Relaxed structures: CsAu

In CsAu, every Cs atom was replaced by Mg or Rb. Each began in the structure of CsAu, and the atoms and the lattice relaxed within its symmetry.

CsAu (Pm-3m), relaxed in LDA (Quantum ESPRESSO):
{"group": "Pm-3m", "cell": {"a": 4.032}, "sites": [["Au", "1b", 0.5, 0.5, 0.5], ["Cs", "1a", 0, 0, 0]]}

CsAu (Pm-3m), relaxed in r2SCAN+rVV10 (VASP):
{"group": "Pm-3m", "cell": {"a": 4.207}, "sites": [["Au", "1b", 0.5, 0.5, 0.5], ["Cs", "1a", 0, 0, 0]]}

CsAu (Pm-3m), relaxed in PBE (SIESTA):
{"group": "Pm-3m", "cell": {"a": 4.331}, "sites": [["Au", "1b", 0.5, 0.5, 0.5], ["Cs", "1a", 0, 0, 0]]}

MgAu (Pm-3m), relaxed in r2SCAN+rVV10 (VASP):
{"group": "Pm-3m", "cell": {"a": 3.256}, "sites": [["Au", "1b", 0.5, 0.5, 0.5], ["Mg", "1a", 0, 0, 0]]}

RbAu (Pm-3m), relaxed in LDA (Quantum ESPRESSO):
{"group": "Pm-3m", "cell": {"a": 3.892}, "sites": [["Au", "1b", 0.5, 0.5, 0.5], ["Rb", "1a", 0, 0, 0]]}

RbAu (Pm-3m), relaxed in r2SCAN+rVV10 (VASP):
{"group": "Pm-3m", "cell": {"a": 4.04}, "sites": [["Au", "1b", 0.5, 0.5, 0.5], ["Rb", "1a", 0, 0, 0]]}

RbAu (Pm-3m), relaxed in PBE (SIESTA):
{"group": "Pm-3m", "cell": {"a": 4.154}, "sites": [["Au", "1b", 0.5, 0.5, 0.5], ["Rb", "1a", 0, 0, 0]]}

RbAu (Pm-3m), held on the lattice of CsAu, relaxed in r2SCAN (VASP):
{"group": "Pm-3m", "cell": {"a": 4.28}, "sites": [["Au", "1b", 0.5, 0.5, 0.5], ["Rb", "1a", 0, 0, 0]]}

RbAu (Pm-3m), held on the lattice of CsAu, relaxed in LDA (Quantum ESPRESSO):
{"group": "Pm-3m", "cell": {"a": 4.032}, "sites": [["Au", "1b", 0.5, 0.5, 0.5], ["Rb", "1a", 0, 0, 0]]}

RbAu (Pm-3m), held on the lattice of CsAu, relaxed in r2SCAN+rVV10 (VASP):
{"group": "Pm-3m", "cell": {"a": 4.206}, "sites": [["Au", "1b", 0.5, 0.5, 0.5], ["Rb", "1a", 0, 0, 0]]}

RbAu (Pm-3m), held on the lattice of CsAu, relaxed in PBE (SIESTA):
{"group": "Pm-3m", "cell": {"a": 4.331}, "sites": [["Au", "1b", 0.5, 0.5, 0.5], ["Rb", "1a", 0, 0, 0]]}
